Relaxed structures: Co2NiAl

The amount of Zn in Co2NiAl was varied, by putting it in place of one Al atom (next to 6 Al and 6 Co) in cells of 32 and 16 atoms. In each cell the atoms and the lattice relaxed.

Zn substituting for Al (next to 6 Al and 6 Co) in Co2NiAl (R3m), 12.5% Zn, spin-polarized, relaxed in PBEsol:
{"group": "R3m", "cell": {"a": 5.112, "c": 47.297}, "sites": [["Al", "3a", 0, 0, 0.8748], ["Al", "9b", 0.0002, 0.5001, 0.0003], ["Al", "9b", 0.1667, 0.3334, 0.208], ["Co", "3a", 0, 0, 0.1246], ["Co", "3a", 0, 0, 0.3758], ["Co", "3a", 0, 0, 0.6248], ["Co", "3a", 0, 0, 0.7503], ["Co", "9b", 0, 0.5, 0.1245], ["Co", "9b", 0.0007, 0.5004, 0.3764], ["Co", "9b", 0.1667, 0.3334, 0.0837], ["Co", "9b", 0.1678, 0.3356, 0.9575], ["Ni", "3a", 0, 0, 0.2496], ["Ni", "3a", 0, 0, 0.4999], ["Ni", "9b", 0.0003, 0.5001, 0.5], ["Ni", "9b", 0.0007, 0.5004, 0.2496], ["Zn", "3a", 0, 0, 0.0002]]}

Zn substituting for Al (next to 6 Al and 6 Co) in Co2NiAl (R3m), 12.5% Zn, spin-polarized, relaxed in r2SCAN:
{"group": "R3m", "cell": {"a": 5.133, "c": 48.077}, "sites": [["Al", "3a", 0, 0, 0.8748], ["Al", "9b", 0, 0.5, 0.0002], ["Al", "9b", 0.1667, 0.3334, 0.208], ["Co", "3a", 0, 0, 0.1253], ["Co", "3a", 0, 0, 0.3759], ["Co", "3a", 0, 0, 0.6241], ["Co", "3a", 0, 0, 0.7509], ["Co", "9b", 0.0012, 0.5006, 0.3765], ["Co", "9b", 0.1667, 0.3335, 0.4586], ["Co", "9b", 0.1672, 0.3344, 0.0841], ["Co", "9b", 0.1676, 0.3352, 0.9568], ["Ni", "3a", 0, 0, 0.2489], ["Ni", "3a", 0, 0, 0.5002], ["Ni", "9b", 0.0002, 0.5001, 0.5003], ["Ni", "9b", 0.001, 0.5005, 0.249], ["Zn", "3a", 0, 0, 0.0001]]}

Zn substituting for Al (next to 6 Al and 6 Co) in Co2NiAl (R3m), 25% Zn, spin-polarized, relaxed in PBEsol:
16
Lattice="2.5494 0 0 -1.2747 -2.2079 0 0 -1.4719 -31.645" pbc="T T T"
Co 1.275 -2.208 -29.576
Ni 0 -2.944 -27.624
Al 0 -1.472 -25.656
Ni 1.275 -2.208 -23.692
Co 0 -2.944 -21.697
Co 0 -1.472 -19.763
Co 1.275 -2.208 -17.829
Al 0 -2.944 -15.834
Co 0 -1.472 -13.846
Ni 1.275 -2.208 -11.876
Al 1.275 -0.736 -9.912
Ni 0 -1.472 -7.952
Co 1.275 -2.208 -5.96
Co 1.275 -0.736 -4.018
Co 0 -1.472 -2.098
Zn -1.275 -2.208 -0.006

Zn substituting for Al (next to 6 Al and 6 Co) in Co2NiAl (R3m), 25% Zn, spin-polarized, relaxed in r2SCAN:
16
Lattice="2.5598 0 0 -1.2799 -2.2168 0 0 -1.4779 -32.1718" pbc="T T T"
Co 1.28 -2.217 -30.043
Ni 0 -2.956 -28.047
Al 0 -1.478 -26.075
Ni 1.28 -2.217 -24.098
Co 0 -2.956 -22.091
Co 0 -1.478 -20.112
Co 1.28 -2.217 -18.131
Al 1.28 -0.739 -16.087
Co 0 -1.478 -14.035
Ni 1.28 -2.217 -12.05
Al 1.28 -0.739 -10.076
Ni 0 -1.478 -8.1
Co 1.28 -2.217 -6.093
Co 1.28 -0.739 -4.114
Co 0 -1.478 -2.13
Zn -1.28 -2.217 -0.008
